Ga2B2As3Sb (Cm)

Ga2B2As3Sb was built from In2B2As3Sb (Cm; itself made from InAs by substitution) by replacing In by Ga.

r2SCAN: meta-GGA DFT (our DFT code), gave the structure
HSE06: hybrid DFT (our DFT code), relaxed for itself
PBEsol: plane-wave DFT (our DFT code), relaxed for itself

Computing times, on virtual CPUs of a shared AMD EPYC server
Method | k-points | One run
r2SCAN (our DFT code) | 11×11×5 | 3.9 min on 1 CPU
PBEsol (our DFT code) | 11×11×5 | 2.8 min on 1 CPU
OFR2 (VASP) | 11×11×5 | not given
HSE06 (our DFT code) | 10×10×5 | 3.6 min on 12 CPUs
One run is the wall time to compute the 8-atom cell from scratch, at fixed geometry with those k-points, plus any analysis of its bands, orbitals and charges, which differs between methods.

Spin-orbit coupling is left out of the properties listed below, though the crystal holds Sb. The hardness isn't simulated, but is estimated as 0.151 times the shear modulus, by Teter's empirical rule. In tests on known covalent crystals, that was typically within 20% of the measured hardness, and at times 50% off. It leaves out the hardening of real samples by alloying, dopants and other defects.

The crystal is monoclinic (Cm). Its primitive cell in fractional coordinates:
a, b, c = 6.532, 6.532, 6.629 Å; α, β, γ = 99.24°, 99.24°, 33.25°
B 0.4523 0.4523 0.827
B 0.1813 0.1813 0.0573
As 0.0118 0.0118 0.985
As 0.4905 0.4905 0.53
As 0.7326 0.7326 0.2143
Ga 0.6839 0.6839 0.5486
Ga 0.9308 0.9308 0.3073
Sb 0.2669 0.2669 0.7806

Band gap (eV): r2SCAN gives 0.06, HSE06 gives 0.38, PBEsol gives 0.00
Formation energy (eV/atom): r2SCAN gives −0.015, HSE06 gives −0.016, PBEsol gives 0.070
Volume per atom (Å³): r2SCAN gives 19.11, HSE06 gives 19.04, PBEsol gives 18.87
Bulk modulus (GPa): PBEsol gives 87
Vickers hardness estimate (GPa): PBEsol gives 8.4
Harmonic-mean electron mass (m_e): HSE06 gives 0.341

The r2SCAN gap is so narrow that the bands may be crossed or inverted.

At 0 K, r2SCAN finds no imaginary vibration at the zone centre.